Relaxed structures: In3AlP3As

In In3AlP3As, one As atom in 4 was replaced by Ge or Te. All runs used one cell of 32 atoms, in which the atoms and the lattice relaxed.

In3AlP3As (Pmm2), relaxed in r2SCAN+rVV10:
{"group": "Pmm2", "cell": {"a": 4.112, "b": 8.247, "c": 5.818}, "sites": [["Al", "1d", 0.5, 0.5, 0.4985], ["As", "1a", 0, 0, 0.2393], ["In", "1c", 0.5, 0, 0.5115], ["In", "2g", 0, 0.2651, 0.9964], ["P", "1b", 0, 0.5, 0.2809], ["P", "2h", 0.5, 0.2667, 0.7384]]}

Ge substituting for As in In3AlP3As (Pmm2), 1 in 4, relaxed in r2SCAN:
{"group": "Fmm2", "cell": {"a": 16.428, "b": 16.552, "c": 11.736}, "sites": [["Al", "16e", 0.125, 0.2496, 0.251], ["As", "4a", 0, 0, 0.8811], ["As", "8d", 0.2488, 0, 0.3797], ["Ge", "4a", 0, 0, 0.3825], ["In", "8c", 0, 0.1308, 0.5009], ["In", "8c", 0, 0.1331, 0.0021], ["In", "8d", 0.1219, 0, 0.2432], ["In", "8d", 0.1251, 0, 0.7434], ["In", "16e", 0.2493, 0.1324, 0.5013], ["P", "8b", 0.25, 0.25, 0.3601], ["P", "8c", 0, 0.25, 0.3602], ["P", "16e", 0.1249, 0.1338, 0.6318], ["P", "16e", 0.1256, 0.1335, 0.1301]]}

Ge substituting for As in In3AlP3As (Pmm2), 1 in 4, relaxed in PBEsol:
{"group": "Fmm2", "cell": {"a": 16.377, "b": 16.48, "c": 11.685}, "sites": [["Al", "16e", 0.125, 0.2496, 0.2513], ["As", "4a", 0, 0, 0.881], ["As", "8d", 0.2488, 0, 0.3794], ["Ge", "4a", 0, 0, 0.3826], ["In", "8c", 0, 0.131, 0.5011], ["In", "8c", 0, 0.1331, 0.0023], ["In", "8d", 0.1218, 0, 0.2431], ["In", "8d", 0.125, 0, 0.7432], ["In", "16e", 0.2493, 0.1324, 0.5014], ["P", "8b", 0.25, 0.25, 0.3603], ["P", "8c", 0, 0.25, 0.8605], ["P", "16e", 0.1249, 0.1337, 0.6315], ["P", "16e", 0.1256, 0.1333, 0.13]]}

Ge substituting for As in In3AlP3As (Pmm2), 1 in 4, relaxed in r2SCAN+rVV10:
{"group": "Fmm2", "cell": {"a": 16.37, "b": 16.497, "c": 11.697}, "sites": [["Al", "16e", 0.125, 0.2496, 0.2512], ["As", "4a", 0, 0, 0.8811], ["As", "8d", 0.2488, 0, 0.3796], ["Ge", "4a", 0, 0, 0.3826], ["In", "8c", 0, 0.1308, 0.5009], ["In", "8c", 0, 0.133, 0.0021], ["In", "8d", 0.1218, 0, 0.2429], ["In", "8d", 0.1251, 0, 0.7432], ["In", "16e", 0.2492, 0.1323, 0.5013], ["P", "8b", 0.25, 0.25, 0.3601], ["P", "8c", 0, 0.25, 0.3603], ["P", "16e", 0.1249, 0.1338, 0.6318], ["P", "16e", 0.1256, 0.1335, 0.1301]]}

Te substituting for As in In3AlP3As (Pmm2), 1 in 4, relaxed in r2SCAN:
{"group": "Fmm2", "cell": {"a": 16.539, "b": 16.799, "c": 11.689}, "sites": [["Al", "16e", 0.1256, 0.2499, 0.2507], ["As", "4a", 0, 0, 0.8804], ["As", "8d", 0.2489, 0, 0.8839], ["In", "8c", 0, 0.1315, 0.0004], ["In", "8c", 0, 0.1449, 0.5122], ["In", "8d", 0.1251, 0, 0.7437], ["In", "8d", 0.1364, 0, 0.231], ["In", "16e", 0.2498, 0.1338, 0.5008], ["P", "8b", 0.25, 0.25, 0.3596], ["P", "8c", 0, 0.2483, 0.8584], ["P", "16e", 0.1249, 0.1355, 0.1297], ["P", "16e", 0.1265, 0.1343, 0.6334], ["Te", "4a", 0, 0, 0.3824]]}

Te substituting for As in In3AlP3As (Pmm2), 1 in 4, relaxed in PBEsol:
{"group": "Fmm2", "cell": {"a": 16.485, "b": 16.715, "c": 11.637}, "sites": [["Al", "16e", 0.1256, 0.2499, 0.2509], ["As", "4a", 0, 0, 0.8801], ["As", "8d", 0.2489, 0, 0.884], ["In", "8c", 0, 0.1317, 0.0003], ["In", "8c", 0, 0.145, 0.5123], ["In", "8d", 0.1253, 0, 0.7435], ["In", "8d", 0.1362, 0, 0.2312], ["In", "16e", 0.2499, 0.1339, 0.501], ["P", "8b", 0.25, 0.25, 0.3598], ["P", "8c", 0, 0.2483, 0.8583], ["P", "16e", 0.1248, 0.1352, 0.1295], ["P", "16e", 0.1266, 0.1339, 0.6332], ["Te", "4a", 0, 0, 0.3825]]}

Te substituting for As in In3AlP3As (Pmm2), 1 in 4, relaxed in r2SCAN+rVV10:
{"group": "Fmm2", "cell": {"a": 16.482, "b": 16.748, "c": 11.64}, "sites": [["Al", "16e", 0.1256, 0.2499, 0.2509], ["As", "4a", 0, 0, 0.8804], ["As", "8d", 0.2489, 0, 0.884], ["In", "8c", 0, 0.1315, 0.0003], ["In", "8c", 0, 0.1448, 0.5121], ["In", "8d", 0.1251, 0, 0.7436], ["In", "8d", 0.1364, 0, 0.2308], ["In", "16e", 0.2498, 0.1337, 0.5008], ["P", "8b", 0.25, 0.25, 0.3596], ["P", "8c", 0, 0.2483, 0.8584], ["P", "16e", 0.1249, 0.1355, 0.1298], ["P", "16e", 0.1265, 0.1341, 0.6335], ["Te", "4a", 0, 0, 0.3824]]}
